Sc4Zn2SeS (Amm2)

Sc4Zn2SeS was modelled from Sc2CuS (Cmcm) by replacing Cu by Zn, then making a 1 + 1 superlattice of S and Se (001) planes (on the ordered crystal's own axes).

How was it computed?
We optimised the atoms and lattice with plane-wave r2SCAN in VASP, keeping the symmetry. For comparison we relaxed it with PBEsol (VASP) and the machine-learned potential PET-MAD-S 1.6.

Computing times, on virtual CPUs of a shared Intel Xeon server
Method | k-points | One run
r2SCAN (VASP) | 11×11×11 | not given
r2SCAN (GPAW) | 11×11×11 | 34 min on 8 CPUs
PBEsol (VASP) | 11×11×11 | not given
PET-MAD-S 1.6 | n/a | under 1 s on 1 CPU
One run is the wall time to compute the 8-atom cell from scratch, at fixed geometry with those k-points, plus any analysis of its bands, orbitals and charges, which differs between methods.

The formation energy's elemental references include the S8 molecule. The density of states is a broadened average over interpolated bands, and can be 20% or more from the value at the Fermi level itself.

Where are the atoms?
data_Sc4Zn2SeS
_symmetry_space_group_name_H-M 'Amm2'
_symmetry_Int_Tables_number 38
_cell_length_a 3.872
_cell_length_b 3.775
_cell_length_c 21.083
_cell_angle_alpha 90
_cell_angle_beta 90
_cell_angle_gamma 90
loop_
_atom_site_label
_atom_site_fract_x
_atom_site_fract_y
_atom_site_fract_z
Se1 0 0 0.1933
S1 0.5 0 0.8079
Sc1 0 0 0.0675
Sc2 0.5 0 0.9286
Sc3 0 0 0.3214
Sc4 0.5 0 0.6826
Zn1 0 0 0.4588
Zn2 0.5 0 0.5398

What does the calculation predict?
Property | r2SCAN | PBEsol | PET-MAD-S 1.6
Formation energy (eV/atom) | −1.176 | −1.083 | −1.166
Volume per atom (Å³) | 19.26 | 18.65 | 19.31
Bulk modulus (GPa) | n/a | n/a | 77
Density of states within 0.4 eV of E_F (states/eV per atom) | 0.60 | 0.64 | n/a

It has no band gap in r2SCAN, and the states at the Fermi level are mainly Sc d.

What is known of its stability?
At 0 K, PET-MAD-S 1.6 finds no imaginary vibration in a supercell of 32 atoms.